Relaxed structures: Hf4ZrNbN6

Biaxial strain was applied to Hf4ZrNbN6 in the (0001) plane. Positive strain is tensile. The atoms and the rest of the lattice relaxed, so that the only stress is the imposed one.

Hf4ZrNbN6 (P3m1), -3% biaxial strain in the (0001) plane, relaxed in r2SCAN (VASP):
{"group": "P3m1", "cell": {"a": 3.089, "c": 16.087}, "sites": [["Hf", "1a", 0, 0, 0.8357], ["Hf", "1b", "1/3", "2/3", 0.5014], ["Hf", "1c", "2/3", "1/3", 0.1629], ["Hf", "1c", "2/3", "1/3", 0.6685], ["N", "1a", 0, 0, 0.0834], ["N", "1a", 0, 0, 0.5846], ["N", "1b", "1/3", "2/3", 0.2421], ["N", "1b", "1/3", "2/3", 0.7531], ["N", "1c", "2/3", "1/3", 0.4223], ["N", "1c", "2/3", "1/3", 0.9143], ["Nb", "1b", "1/3", "2/3", 0.9989], ["Zr", "1a", 0, 0, 0.3327]]}

Hf4ZrNbN6 (P3m1), -3% biaxial strain in the (0001) plane, relaxed in PBE (VASP):
{"group": "P3m1", "cell": {"a": 3.101, "c": 16.139}, "sites": [["Hf", "1a", 0, 0, 0.8361], ["Hf", "1b", "1/3", "2/3", 0.501], ["Hf", "1c", "2/3", "1/3", 0.1629], ["Hf", "1c", "2/3", "1/3", 0.6685], ["N", "1a", 0, 0, 0.0824], ["N", "1a", 0, 0, 0.5846], ["N", "1b", "1/3", "2/3", 0.2429], ["N", "1b", "1/3", "2/3", 0.7532], ["N", "1c", "2/3", "1/3", 0.4209], ["N", "1c", "2/3", "1/3", 0.916], ["Nb", "1b", "1/3", "2/3", 0.9992], ["Zr", "1a", 0, 0, 0.3324]]}

Hf4ZrNbN6 (P3m1), -1.5% biaxial strain in the (0001) plane, relaxed in r2SCAN (VASP):
{"group": "P3m1", "cell": {"a": 3.137, "c": 15.882}, "sites": [["Hf", "1a", 0, 0, 0.8362], ["Hf", "1b", "1/3", "2/3", 0.5013], ["Hf", "1c", "2/3", "1/3", 0.1626], ["Hf", "1c", "2/3", "1/3", 0.6685], ["N", "1a", 0, 0, 0.0833], ["N", "1a", 0, 0, 0.5849], ["N", "1b", "1/3", "2/3", 0.242], ["N", "1b", "1/3", "2/3", 0.7531], ["N", "1c", "2/3", "1/3", 0.4223], ["N", "1c", "2/3", "1/3", 0.9143], ["Nb", "1b", "1/3", "2/3", 0.9988], ["Zr", "1a", 0, 0, 0.3328]]}

Hf4ZrNbN6 (P3m1), -1.5% biaxial strain in the (0001) plane, relaxed in PBE (VASP):
{"group": "P3m1", "cell": {"a": 3.149, "c": 15.935}, "sites": [["Hf", "1a", 0, 0, 0.8365], ["Hf", "1b", "1/3", "2/3", 0.501], ["Hf", "1c", "2/3", "1/3", 0.1626], ["Hf", "1c", "2/3", "1/3", 0.6685], ["N", "1a", 0, 0, 0.0823], ["N", "1a", 0, 0, 0.5848], ["N", "1b", "1/3", "2/3", 0.2428], ["N", "1b", "1/3", "2/3", 0.7532], ["N", "1c", "2/3", "1/3", 0.4209], ["N", "1c", "2/3", "1/3", 0.9159], ["Nb", "1b", "1/3", "2/3", 0.9991], ["Zr", "1a", 0, 0, 0.3325]]}

Hf4ZrNbN6 (P3m1), +1.5% biaxial strain in the (0001) plane, relaxed in r2SCAN (VASP):
{"group": "P3m1", "cell": {"a": 3.232, "c": 15.456}, "sites": [["Hf", "1a", 0, 0, 0.8376], ["Hf", "1b", "1/3", "2/3", 0.501], ["Hf", "1c", "2/3", "1/3", 0.1618], ["Hf", "1c", "2/3", "1/3", 0.6683], ["N", "1a", 0, 0, 0.0835], ["N", "1a", 0, 0, 0.5851], ["N", "1b", "1/3", "2/3", 0.242], ["N", "1b", "1/3", "2/3", 0.7534], ["N", "1c", "2/3", "1/3", 0.4218], ["N", "1c", "2/3", "1/3", 0.9141], ["Nb", "1b", "1/3", "2/3", 0.9986], ["Zr", "1a", 0, 0, 0.3329]]}

Hf4ZrNbN6 (P3m1), +1.5% biaxial strain in the (0001) plane, relaxed in PBE (VASP):
{"group": "P3m1", "cell": {"a": 3.244, "c": 15.504}, "sites": [["Hf", "1a", 0, 0, 0.8376], ["Hf", "1b", "1/3", "2/3", 0.5007], ["Hf", "1c", "2/3", "1/3", 0.1618], ["Hf", "1c", "2/3", "1/3", 0.6684], ["N", "1a", 0, 0, 0.0823], ["N", "1a", 0, 0, 0.585], ["N", "1b", "1/3", "2/3", 0.2427], ["N", "1b", "1/3", "2/3", 0.7534], ["N", "1c", "2/3", "1/3", 0.4206], ["N", "1c", "2/3", "1/3", 0.9158], ["Nb", "1b", "1/3", "2/3", 0.9989], ["Zr", "1a", 0, 0, 0.3326]]}

Hf4ZrNbN6 (P3m1), +3% biaxial strain in the (0001) plane, relaxed in r2SCAN (VASP):
{"group": "P3m1", "cell": {"a": 3.28, "c": 15.255}, "sites": [["Hf", "1a", 0, 0, 0.8385], ["Hf", "1b", "1/3", "2/3", 0.5007], ["Hf", "1c", "2/3", "1/3", 0.1611], ["Hf", "1c", "2/3", "1/3", 0.6681], ["N", "1a", 0, 0, 0.0833], ["N", "1a", 0, 0, 0.5853], ["N", "1b", "1/3", "2/3", 0.2423], ["N", "1b", "1/3", "2/3", 0.7534], ["N", "1c", "2/3", "1/3", 0.421], ["N", "1c", "2/3", "1/3", 0.9145], ["Nb", "1b", "1/3", "2/3", 0.9986], ["Zr", "1a", 0, 0, 0.3331]]}

Hf4ZrNbN6 (P3m1), +3% biaxial strain in the (0001) plane, relaxed in PBE (VASP):
{"group": "P3m1", "cell": {"a": 3.292, "c": 15.302}, "sites": [["Hf", "1a", 0, 0, 0.8384], ["Hf", "1b", "1/3", "2/3", 0.5005], ["Hf", "1c", "2/3", "1/3", 0.1613], ["Hf", "1c", "2/3", "1/3", 0.6683], ["N", "1a", 0, 0, 0.0823], ["N", "1a", 0, 0, 0.5852], ["N", "1b", "1/3", "2/3", 0.2428], ["N", "1b", "1/3", "2/3", 0.7535], ["N", "1c", "2/3", "1/3", 0.4202], ["N", "1c", "2/3", "1/3", 0.916], ["Nb", "1b", "1/3", "2/3", 0.9989], ["Zr", "1a", 0, 0, 0.3327]]}

Hf4ZrNbN6 (P3m1), +3% biaxial strain in the (0001) plane, other dimensions held, relaxed in r2SCAN (VASP):
{"group": "P3m1", "cell": {"a": 3.28, "c": 15.673}, "sites": [["Hf", "1a", 0, 0, 0.8381], ["Hf", "1b", "1/3", "2/3", 0.501], ["Hf", "1c", "2/3", "1/3", 0.1615], ["Hf", "1c", "2/3", "1/3", 0.6682], ["N", "1a", 0, 0, 0.084], ["N", "1a", 0, 0, 0.5852], ["N", "1b", "1/3", "2/3", 0.2414], ["N", "1b", "1/3", "2/3", 0.7535], ["N", "1c", "2/3", "1/3", 0.4224], ["N", "1c", "2/3", "1/3", 0.9133], ["Nb", "1b", "1/3", "2/3", 0.9984], ["Zr", "1a", 0, 0, 0.3331]]}

Hf4ZrNbN6 (P3m1), +3% biaxial strain in the (0001) plane, other dimensions held, relaxed in PBE (VASP):
{"group": "P3m1", "cell": {"a": 3.292, "c": 15.728}, "sites": [["Hf", "1a", 0, 0, 0.838], ["Hf", "1b", "1/3", "2/3", 0.5007], ["Hf", "1c", "2/3", "1/3", 0.1616], ["Hf", "1c", "2/3", "1/3", 0.6684], ["N", "1a", 0, 0, 0.0828], ["N", "1a", 0, 0, 0.5851], ["N", "1b", "1/3", "2/3", 0.2421], ["N", "1b", "1/3", "2/3", 0.7536], ["N", "1c", "2/3", "1/3", 0.4212], ["N", "1c", "2/3", "1/3", 0.9151], ["Nb", "1b", "1/3", "2/3", 0.9988], ["Zr", "1a", 0, 0, 0.3327]]}
